Relaxed structures: InSn2Sb3

In InSn2Sb3, one Sb atom in 15 (next to 1 In and 5 Sn) was replaced by S, Se or Te. All runs used one cell of 30 atoms, in which the atoms and the lattice relaxed.

InSn2Sb3 (I4/mmm), relaxed in r2SCAN (VASP):
{"group": "I4/mmm", "cell": {"a": 4.342, "c": 18.257}, "sites": [["In", "2a", 0, 0, 0], ["Sb", "2b", 0, 0, 0.5], ["Sb", "4e", 0, 0, 0.1656], ["Sn", "4e", 0, 0, 0.3328]]}

InSn2Sb3 (I4/mmm), relaxed in PBEsol (VASP):
{"group": "I4/mmm", "cell": {"a": 4.304, "c": 18.126}, "sites": [["In", "2a", 0, 0, 0], ["Sb", "2b", 0, 0, 0.5], ["Sb", "4e", 0, 0, 0.1654], ["Sn", "4e", 0, 0, 0.3327]]}

S substituting for Sb (next to 1 In and 5 Sn) in InSn2Sb3 (I4/mmm), 1 in 15, relaxed in r2SCAN (VASP):
{"group": "I4", "cell": {"a": 9.649, "c": 18.28}, "sites": [["In", "2a", 0, 0, 0.6109], ["In", "8c", 0.0994, 0.2993, 0.1], ["S", "2a", 0, 0, 0.7621], ["Sb", "2a", 0, 0, 0.1009], ["Sb", "2a", 0, 0, 0.4342], ["Sb", "8c", 0.0959, 0.2982, 0.5993], ["Sb", "8c", 0.099, 0.298, 0.9328], ["Sb", "8c", 0.1007, 0.3008, 0.2653], ["Sn", "2a", 0, 0, 0.2719], ["Sn", "2a", 0, 0, 0.9384], ["Sn", "8c", 0.0972, 0.2901, 0.7663], ["Sn", "8c", 0.0993, 0.2987, 0.4316]]}

S substituting for Sb (next to 1 In and 5 Sn) in InSn2Sb3 (I4/mmm), 1 in 15, relaxed in PBEsol (VASP):
{"group": "I4", "cell": {"a": 9.568, "c": 18.1}, "sites": [["In", "2a", 0, 0, 0.6089], ["In", "8c", 0.0999, 0.2983, 0.1001], ["S", "2a", 0, 0, 0.7667], ["Sb", "2a", 0, 0, 0.0993], ["Sb", "2a", 0, 0, 0.4346], ["Sb", "8c", 0.096, 0.2988, 0.5998], ["Sb", "8c", 0.099, 0.299, 0.934], ["Sb", "8c", 0.0992, 0.3019, 0.2655], ["Sn", "2a", 0, 0, 0.2688], ["Sn", "2a", 0, 0, 0.9298], ["Sn", "8c", 0.0976, 0.2886, 0.7668], ["Sn", "8c", 0.0995, 0.2985, 0.4317]]}

Se substituting for Sb (next to 1 In and 5 Sn) in InSn2Sb3 (I4/mmm), 1 in 15, relaxed in r2SCAN (VASP):
{"group": "I4", "cell": {"a": 9.671, "c": 18.28}, "sites": [["In", "2a", 0, 0, 0.6039], ["In", "8c", 0.1, 0.2991, 0.1001], ["Sb", "2a", 0, 0, 0.1003], ["Sb", "2a", 0, 0, 0.4332], ["Sb", "8c", 0.0964, 0.2987, 0.6001], ["Sb", "8c", 0.0993, 0.2988, 0.9336], ["Sb", "8c", 0.102, 0.3001, 0.2659], ["Se", "2a", 0, 0, 0.7662], ["Sn", "2a", 0, 0, 0.2686], ["Sn", "2a", 0, 0, 0.9339], ["Sn", "8c", 0.0983, 0.2975, 0.7667], ["Sn", "8c", 0.0996, 0.299, 0.4321]]}

Se substituting for Sb (next to 1 In and 5 Sn) in InSn2Sb3 (I4/mmm), 1 in 15, relaxed in PBEsol (VASP):
{"group": "I4", "cell": {"a": 9.586, "c": 18.142}, "sites": [["In", "2a", 0, 0, 0.6044], ["In", "8c", 0.1, 0.2987, 0.1], ["Sb", "2a", 0, 0, 0.1003], ["Sb", "2a", 0, 0, 0.4341], ["Sb", "8c", 0.0968, 0.299, 0.5998], ["Sb", "8c", 0.0993, 0.2992, 0.9341], ["Sb", "8c", 0.1011, 0.3005, 0.2656], ["Se", "2a", 0, 0, 0.7669], ["Sn", "2a", 0, 0, 0.2685], ["Sn", "2a", 0, 0, 0.9323], ["Sn", "8c", 0.0983, 0.296, 0.7669], ["Sn", "8c", 0.0997, 0.299, 0.4321]]}

Te substituting for Sb (next to 1 In and 5 Sn) in InSn2Sb3 (I4/mmm), 1 in 15, relaxed in r2SCAN (VASP):
{"group": "I4", "cell": {"a": 9.707, "c": 18.349}, "sites": [["In", "2a", 0, 0, 0.598], ["In", "8c", 0.1003, 0.2997, 0.0998], ["Sb", "2a", 0, 0, 0.1018], ["Sb", "2a", 0, 0, 0.4326], ["Sb", "8c", 0.0982, 0.2994, 0.6], ["Sb", "8c", 0.0996, 0.2997, 0.9337], ["Sb", "8c", 0.104, 0.2987, 0.266], ["Sn", "2a", 0, 0, 0.2681], ["Sn", "2a", 0, 0, 0.9376], ["Sn", "8c", 0.0995, 0.3069, 0.7669], ["Sn", "8c", 0.1001, 0.2996, 0.4324], ["Te", "2a", 0, 0, 0.7664]]}

Te substituting for Sb (next to 1 In and 5 Sn) in InSn2Sb3 (I4/mmm), 1 in 15, relaxed in PBEsol (VASP):
{"group": "I4", "cell": {"a": 9.619, "c": 18.219}, "sites": [["In", "2a", 0, 0, 0.5984], ["In", "8c", 0.1001, 0.2995, 0.0998], ["Sb", "2a", 0, 0, 0.1018], ["Sb", "2a", 0, 0, 0.4331], ["Sb", "8c", 0.0984, 0.2994, 0.5997], ["Sb", "8c", 0.0996, 0.2998, 0.9341], ["Sb", "8c", 0.1044, 0.2984, 0.2657], ["Sn", "2a", 0, 0, 0.2682], ["Sn", "2a", 0, 0, 0.9368], ["Sn", "8c", 0.0992, 0.3065, 0.7671], ["Sn", "8c", 0.1, 0.2997, 0.4325], ["Te", "2a", 0, 0, 0.7664]]}
